Relaxed structures: IrO2

Films of IrO2 with (110) faces were cut to different thicknesses. Each has the bulk's composition, and bare surfaces. The in-plane lattice was held at the bulk's, and all atoms relaxed.

The (110) surface of IrO2 (P42/mnm), 6.4 Å film, relaxed in PBE:
12
Lattice="3.1799 0 0 0 6.4049 0 0 0 18.6566" pbc="T T F"
O 0 0 6.469
Ir 1.59 0 7.653
O 1.59 1.984 7.673
O 1.59 4.421 7.673
Ir 0 3.202 7.826
O 0 0 8.884
O 0 3.202 9.773
Ir 0 0 10.831
O 1.59 1.218 10.984
Ir 1.59 3.202 11.004
O 1.59 5.187 10.984
O 0 3.202 12.187

The (110) surface of IrO2 (P42/mnm), 9.6 Å film, relaxed in PBE:
18
Lattice="3.1799 0 0 0 6.4049 0 0 0 21.859" pbc="T T F"
O 0 0 6.518
O 1.59 1.986 7.633
O 1.59 4.419 7.633
Ir 1.59 0 7.687
Ir 0 3.202 7.758
O 0 0 8.944
O 0 3.202 9.698
Ir 0 0 10.929
O 1.59 1.227 10.929
Ir 1.59 3.202 10.929
O 1.59 5.178 10.929
O 0 3.202 12.161
O 0 0 12.915
Ir 0 3.202 14.101
Ir 1.59 0 14.172
O 1.59 1.986 14.226
O 1.59 4.419 14.226
O 0 0 15.341

The (110) surface of IrO2 (P42/mnm), 12.8 Å film, relaxed in PBE:
24
Lattice="3.1799 0 0 0 6.4049 0 0 0 25.0614" pbc="T T F"
O 0 0 6.5
Ir 1.59 0 7.673
O 1.59 1.985 7.651
O 1.59 4.42 7.651
Ir 0 3.202 7.789
O 0 0 8.921
O 0 3.202 9.735
Ir 0 0 10.891
O 1.59 1.227 10.907
O 1.59 5.178 10.907
Ir 1.59 3.202 10.955
O 0 3.202 12.194
O 0 0 12.867
Ir 1.59 0 14.106
O 1.59 1.975 14.154
Ir 0 3.202 14.171
O 1.59 4.429 14.154
O 0 0 15.326
O 0 3.202 16.14
Ir 0 0 17.272
O 1.59 1.217 17.411
Ir 1.59 3.202 17.388
O 1.59 5.188 17.411
O 0 3.202 18.561

The (110) surface of IrO2 (P42/mnm), 16.0 Å film, relaxed in PBE:
30
Lattice="3.1799 0 0 0 6.4049 0 0 0 28.2638" pbc="T T F"
O 0 0 6.508
O 1.59 1.985 7.648
O 1.59 4.42 7.648
Ir 1.59 0 7.68
Ir 0 3.202 7.78
O 0 0 8.93
O 0 3.202 9.724
Ir 0 0 10.906
O 1.59 1.227 10.912
Ir 1.59 3.202 10.94
O 1.59 5.178 10.912
O 0 3.202 12.17
O 0 0 12.896
Ir 1.59 0 14.132
O 1.59 1.975 14.132
Ir 0 3.202 14.132
O 1.59 4.43 14.132
O 0 0 15.368
O 0 3.202 16.094
Ir 1.59 3.202 17.324
Ir 0 0 17.358
O 1.59 1.227 17.352
O 1.59 5.178 17.352
O 0 3.202 18.54
O 0 0 19.334
Ir 0 3.202 20.484
Ir 1.59 0 20.583
O 1.59 1.985 20.616
O 1.59 4.42 20.616
O 0 0 21.756
